Orthorhombic W4MoN5 from first principles

The starting structure is that of WN (P-6m2), with 1/5 of the W replaced by Mo in one ordered arrangement.

Method
The geometry is from PBE (VASP, 520 eV cutoff) under symmetry constraints. Values from the machine-learned potential PET-OMAD-S follow a separate relaxation.

Computing times, on virtual CPUs of a shared server
Method | k-points | One run
PBE (VASP) | 10×10×10 | 2.9 min on 8 CPUs
r2SCAN (VASP) | 10×10×10 | 6.8 min on 12 CPUs
PET-OMAD-S | n/a | under 1 s on 1 CPU
One run is the wall time to compute the 10-atom cell from scratch, at fixed geometry with those k-points, plus any analysis of its bands, orbitals and charges, which differs between methods.

The density of states is a broadened average over interpolated bands, and can be 20% or more from the value at the Fermi level itself.

Structure
The crystal is orthorhombic (Amm2). Its primitive cell in fractional coordinates:
a, b, c = 2.871, 2.901, 12.504 Å; α, β, γ = 90°, 96.59°, 90°
N 0.4667 0 0.9333
N 0.8669 0 0.7339
N 0.2676 0 0.5352
N 0.6654 0 0.3308
N 0.0668 0 0.1336
Mo 0.199 0.5 0.3979
W 0.0003 0.5 0.0006
W 0.3999 0.5 0.7997
W 0.8002 0.5 0.6004
W 0.6006 0.5 0.2012

Properties
Method | Formation energy (eV/atom) | Bulk modulus (GPa) | Density of states within 0.4 eV of E_F (states/eV per atom)
PBE | −0.138 | n/a | 0.54
PET-OMAD-S | −0.345 | 353 | n/a

Local-orbital PBEsol in the program SIESTA disagrees on the formation energy, giving −0.550 eV/atom.

Stability
At 0 K, PET-OMAD-S finds no imaginary vibration in a supercell of 40 atoms.